Relaxed structures: CoNi4

Films of CoNi4 were cut with (100), (110) or (101) faces. Each has the bulk's composition, and bare surfaces. Indices refer to the conventional cell of the ordered crystal (I4/m). On the cubic axes of the simpler crystal in which Co and Ni aren't told apart, (100) is of the type {310}, (110) is of the type {210} and (101) is of the type {531}. The in-plane lattice was held at the bulk's, and all atoms relaxed.

The (100) surface of CoNi4 (I4/m), 8.2 Å film, spin-polarized, relaxed in r2SCAN:
15
Lattice="3.4939 0 0 0 5.4946 0 0 0 20.6821" pbc="T T F"
Ni 1.747 0.485 6.61
Ni 0 4.383 7.132
Co 1.747 2.763 7.562
Ni 0 1.118 8.089
Ni 1.747 4.948 8.708
Ni 0 3.278 9.24
Ni 1.747 1.655 9.771
Co 0 0 10.341
Ni 1.747 3.84 10.911
Ni 0 2.217 11.442
Ni 1.747 0.546 11.975
Ni 0 4.377 12.593
Co 1.747 2.732 13.12
Ni 0 1.111 13.55
Ni 1.747 5.01 14.072

The (100) surface of CoNi4 (I4/m), 8.2 Å film, spin-polarized, relaxed in PBEsol:
15
Lattice="3.4575 0 0 0 5.4805 0 0 0 20.6821" pbc="T T F"
Ni 1.729 0.52 6.624
Ni 0 4.363 7.124
Co 1.729 2.74 7.602
Ni 0 1.109 8.11
Ni 1.729 4.919 8.721
Ni 0 3.272 9.234
Ni 1.729 1.641 9.775
Co 0 0 10.341
Ni 1.729 3.84 10.907
Ni 0 2.209 11.448
Ni 1.729 0.562 11.961
Ni 0 4.372 12.572
Co 1.729 2.741 13.08
Ni 0 1.118 13.558
Ni 1.729 4.961 14.058

The (101) surface of CoNi4 (I4/m), 8.8 Å film, spin-polarized, relaxed in r2SCAN:
15
Lattice="4.2599 -0.0047 0 -0.7117 4.2001 0 0 0 21.1812" pbc="T T F"
Ni 2.182 3.227 6.596
Ni 0.762 0.084 7.103
Co 2.875 1.178 7.611
Ni 0.721 2.224 8.187
Ni 2.861 3.343 8.823
Ni 1.456 0.224 9.423
Ni 3.571 1.316 10.003
Co 1.429 2.389 10.591
Ni 3.547 3.458 11.179
Ni 2.114 0.354 11.759
Ni -0.003 1.436 12.358
Ni 2.138 2.555 12.994
Co -0.017 3.6 13.57
Ni 2.808 0.494 14.078
Ni 0.677 1.552 14.585

The (101) surface of CoNi4 (I4/m), 8.8 Å film, spin-polarized, relaxed in PBEsol:
15
Lattice="4.2434 0 0 -0.7043 4.1846 0 0 0 21.1812" pbc="T T F"
Ni 2.144 3.224 6.624
Ni 0.723 0.125 7.136
Co 2.835 1.182 7.661
Ni 0.693 2.253 8.216
Ni 2.842 3.33 8.845
Ni 1.443 0.239 9.427
Ni 3.551 1.313 10.01
Co 1.426 2.383 10.591
Ni 3.545 3.452 11.171
Ni 2.114 0.341 11.754
Ni 0.011 1.435 12.336
Ni 2.16 2.512 12.965
Co 0.018 3.583 13.52
Ni 2.834 0.456 14.045
Ni 0.709 1.541 14.557
